Relaxed structures: HgZn4S2Te3

In HgZn4S2Te3, every Zn atom was replaced by Be, Mg or Cd. Each began in the structure of HgZn4S2Te3, and the atoms and the lattice relaxed within its symmetry.

HgBe4S2Te3 (R3m), unstable to distortion according to a learned potential, relaxed in PBEsol (VASP):
{"group": "R3m", "cell": {"a": 3.846, "c": 48.77}, "sites": [["Be", "3a", 0, 0, 0.1005], ["Be", "3a", 0, 0, 0.3117], ["Be", "3a", 0, 0, 0.4883], ["Be", "3a", 0, 0, 0.6992], ["Hg", "3a", 0, 0, 0.8952], ["S", "3a", 0, 0, 0.4457], ["S", "3a", 0, 0, 0.6567], ["Te", "3a", 0, 0, 0.051], ["Te", "3a", 0, 0, 0.262], ["Te", "3a", 0, 0, 0.8397]]}

HgMg4S2Te3 (R3m), relaxed in PBEsol (VASP):
{"group": "R3m", "cell": {"a": 4.344, "c": 53.204}, "sites": [["Hg", "3a", 0, 0, 0.1008], ["Mg", "3a", 0, 0, 0.303], ["Mg", "3a", 0, 0, 0.5065], ["Mg", "3a", 0, 0, 0.6933], ["Mg", "3a", 0, 0, 0.8969], ["S", "3a", 0, 0, 0.349], ["S", "3a", 0, 0, 0.5524], ["Te", "3a", 0, 0, 0.153], ["Te", "3a", 0, 0, 0.7458], ["Te", "3a", 0, 0, 0.9492]]}

HgCd4S2Te3 (R3m), relaxed in PBEsol (VASP):
{"group": "R3m", "cell": {"a": 4.408, "c": 54.094}, "sites": [["Cd", "3a", 0, 0, 0.1026], ["Cd", "3a", 0, 0, 0.3054], ["Cd", "3a", 0, 0, 0.4947], ["Cd", "3a", 0, 0, 0.6973], ["Hg", "3a", 0, 0, 0.8995], ["S", "3a", 0, 0, 0.448], ["S", "3a", 0, 0, 0.6506], ["Te", "3a", 0, 0, 0.0506], ["Te", "3a", 0, 0, 0.2532], ["Te", "3a", 0, 0, 0.8481]]}

HgCd4S2Te3 (R3m), held on the lattice of HgZn4S2Te3, relaxed in r2SCAN (VASP):
{"group": "R3m", "cell": {"a": 4.179, "c": 51.721}, "sites": [["Cd", "3a", 0, 0, 0.1033], ["Cd", "3a", 0, 0, 0.3066], ["Cd", "3a", 0, 0, 0.4936], ["Cd", "3a", 0, 0, 0.6967], ["Hg", "3a", 0, 0, 0.8992], ["S", "3a", 0, 0, 0.4468], ["S", "3a", 0, 0, 0.6499], ["Te", "3a", 0, 0, 0.0513], ["Te", "3a", 0, 0, 0.2545], ["Te", "3a", 0, 0, 0.8481]]}

HgCd4S2Te3 (R3m), held on the lattice of HgZn4S2Te3, relaxed in PBEsol (VASP):
{"group": "R3m", "cell": {"a": 4.148, "c": 51.4}, "sites": [["Cd", "3a", 0, 0, 0.1034], ["Cd", "3a", 0, 0, 0.3069], ["Cd", "3a", 0, 0, 0.4933], ["Cd", "3a", 0, 0, 0.6966], ["Hg", "3a", 0, 0, 0.8992], ["S", "3a", 0, 0, 0.4466], ["S", "3a", 0, 0, 0.6498], ["Te", "3a", 0, 0, 0.0514], ["Te", "3a", 0, 0, 0.2548], ["Te", "3a", 0, 0, 0.8481]]}
